Relaxed structures: LiNaAl2S4

In LiNaAl2S4, a fraction x of the Al atoms was replaced by Ga. Every composition used one cell of 8 atoms with 2 of these sites, and the atoms and the lattice relaxed.

LiNaAl2S4 (I-4), relaxed in HSE06 (our DFT code):
{"group": "I-4", "cell": {"a": 5.926, "c": 9.767}, "sites": [["Al", "2b", 0, 0, 0.5], ["Al", "2c", 0, 0.5, 0.25], ["Li", "2a", 0, 0, 0], ["Na", "2d", 0, 0.5, 0.75], ["S", "8g", 0.2, 0.2624, 0.383]]}

LiNaAl2S4 (I-4), relaxed in optB86b-vdW (VASP):
{"group": "I-4", "cell": {"a": 5.985, "c": 9.497}, "sites": [["Al", "2b", 0, 0, 0.5], ["Al", "2c", 0, 0.5, 0.25], ["Li", "2a", 0, 0, 0], ["Na", "2d", 0, 0.5, 0.75], ["S", "8g", 0.2029, 0.2628, 0.3836]]}

LiNaAl2S4 (I-4), relaxed in revTPSS (VASP):
{"group": "I-4", "cell": {"a": 6.002, "c": 9.547}, "sites": [["Al", "2b", 0, 0, 0.5], ["Al", "2c", 0, 0.5, 0.25], ["Li", "2a", 0, 0, 0], ["Na", "2d", 0, 0.5, 0.75], ["S", "8g", 0.2, 0.2628, 0.3836]]}

LiNaAl2S4 (I-4), relaxed in TM (VASP):
{"group": "I-4", "cell": {"a": 5.969, "c": 9.353}, "sites": [["Al", "2b", 0, 0, 0.5], ["Al", "2c", 0, 0.5, 0.25], ["Li", "2a", 0, 0, 0], ["Na", "2d", 0, 0.5, 0.75], ["S", "8g", 0.2028, 0.2634, 0.3842]]}

LiNaAl2S4 (I-4), relaxed in PBE0 (our DFT code):
{"group": "I-4", "cell": {"a": 5.927, "c": 9.746}, "sites": [["Al", "2b", 0, 0, 0.5], ["Al", "2c", 0, 0.5, 0.25], ["Li", "2a", 0, 0, 0], ["Na", "2d", 0, 0.5, 0.75], ["S", "8g", 0.2001, 0.2624, 0.383]]}

LiNaAl2S4 (I-4), relaxed in WC (SIESTA):
{"group": "I-4", "cell": {"a": 6.06, "c": 9.287}, "sites": [["Al", "2b", 0, 0, 0.5], ["Al", "2c", 0, 0.5, 0.25], ["Li", "2a", 0, 0, 0], ["Na", "2d", 0, 0.5, 0.75], ["S", "8g", 0.2028, 0.2629, 0.3844]]}

LiNaAlGaS4 (I-4), relaxed in PBEsol (our DFT code) (doubtful: two programs disagree under PBEsol):
{"group": "I-4", "cell": {"a": 5.963, "c": 9.574}, "sites": [["Al", "2c", 0, 0.5, 0.25], ["Ga", "2b", 0, 0, 0.5], ["Li", "2a", 0, 0, 0], ["Na", "2d", 0, 0.5, 0.75], ["S", "8g", 0.2045, 0.264, 0.3821]]}

LiNaAlGaS4 (I-4), relaxed in r2SCAN (our DFT code) (doubtful: two programs disagree under PBEsol):
{"group": "I-4", "cell": {"a": 5.963, "c": 9.684}, "sites": [["Al", "2c", 0, 0.5, 0.25], ["Ga", "2b", 0, 0, 0.5], ["Li", "2a", 0, 0, 0], ["Na", "2d", 0, 0.5, 0.75], ["S", "8g", 0.2026, 0.2633, 0.3812]]}

LiNaAlGaS4 (I-4), relaxed in optB86b-vdW (VASP):
{"group": "I-4", "cell": {"a": 5.997, "c": 9.537}, "sites": [["Al", "2c", 0, 0.5, 0.25], ["Ga", "2b", 0, 0, 0.5], ["Li", "2a", 0, 0, 0], ["Na", "2d", 0, 0.5, 0.75], ["S", "8g", 0.2057, 0.2643, 0.3817]]}

LiNaAlGaS4 (I-4), relaxed in revTPSS (VASP):
{"group": "I-4", "cell": {"a": 6.015, "c": 9.575}, "sites": [["Al", "2c", 0, 0.5, 0.25], ["Ga", "2b", 0, 0, 0.5], ["Li", "2a", 0, 0, 0], ["Na", "2d", 0, 0.5, 0.75], ["S", "8g", 0.2025, 0.2641, 0.3819]]}

LiNaAlGaS4 (I-4), relaxed in TM (VASP):
{"group": "I-4", "cell": {"a": 6.002, "c": 9.31}, "sites": [["Al", "2c", 0, 0.5, 0.25], ["Ga", "2b", 0, 0, 0.5], ["Li", "2a", 0, 0, 0], ["Na", "2d", 0, 0.5, 0.75], ["S", "8g", 0.2054, 0.265, 0.3824]]}

LiNaAlGaS4 (I-4), relaxed in PBE0 (our DFT code):
{"group": "I-4", "cell": {"a": 5.937, "c": 9.794}, "sites": [["Al", "2c", 0, 0.5, 0.25], ["Ga", "2b", 0, 0, 0.5], ["Li", "2a", 0, 0, 0], ["Na", "2d", 0, 0.5, 0.75], ["S", "8g", 0.2028, 0.2639, 0.3813]]}

LiNaAlGaS4 (I-4), relaxed in WC (SIESTA):
{"group": "I-4", "cell": {"a": 6.045, "c": 9.451}, "sites": [["Al", "2c", 0, 0.5, 0.25], ["Ga", "2b", 0, 0, 0.5], ["Li", "2a", 0, 0, 0], ["Na", "2d", 0, 0.5, 0.75], ["S", "8g", 0.2055, 0.2636, 0.3818]]}

LiNaGa2S4 (I-4), relaxed in optB86b-vdW (VASP):
{"group": "I-4", "cell": {"a": 6.001, "c": 9.588}, "sites": [["Ga", "2b", 0, 0, 0.5], ["Ga", "2c", 0, 0.5, 0.25], ["Li", "2a", 0, 0, 0], ["Na", "2d", 0, 0.5, 0.75], ["S", "8g", 0.208, 0.2634, 0.3837]]}

LiNaGa2S4 (I-4), relaxed in revTPSS (VASP):
{"group": "I-4", "cell": {"a": 6.017, "c": 9.638}, "sites": [["Ga", "2b", 0, 0, 0.5], ["Ga", "2c", 0, 0.5, 0.25], ["Li", "2a", 0, 0, 0], ["Na", "2d", 0, 0.5, 0.75], ["S", "8g", 0.2046, 0.2634, 0.3838]]}

LiNaGa2S4 (I-4), relaxed in TM (VASP):
{"group": "I-4", "cell": {"a": 5.966, "c": 9.506}, "sites": [["Ga", "2b", 0, 0, 0.5], ["Ga", "2c", 0, 0.5, 0.25], ["Li", "2a", 0, 0, 0], ["Na", "2d", 0, 0.5, 0.75], ["S", "8g", 0.2083, 0.2641, 0.3842]]}

LiNaGa2S4 (I-4), relaxed in PBE0 (our DFT code):
{"group": "I-4", "cell": {"a": 5.941, "c": 9.855}, "sites": [["Ga", "2b", 0, 0, 0.5], ["Ga", "2c", 0, 0.5, 0.25], ["Li", "2a", 0, 0, 0], ["Na", "2d", 0, 0.5, 0.75], ["S", "8g", 0.2051, 0.2629, 0.383]]}

LiNaGa2S4 (I-4), relaxed in WC (SIESTA):
{"group": "I-4", "cell": {"a": 6.033, "c": 9.578}, "sites": [["Ga", "2b", 0, 0, 0.5], ["Ga", "2c", 0, 0.5, 0.25], ["Li", "2a", 0, 0, 0], ["Na", "2d", 0, 0.5, 0.75], ["S", "8g", 0.2077, 0.2632, 0.3838]]}
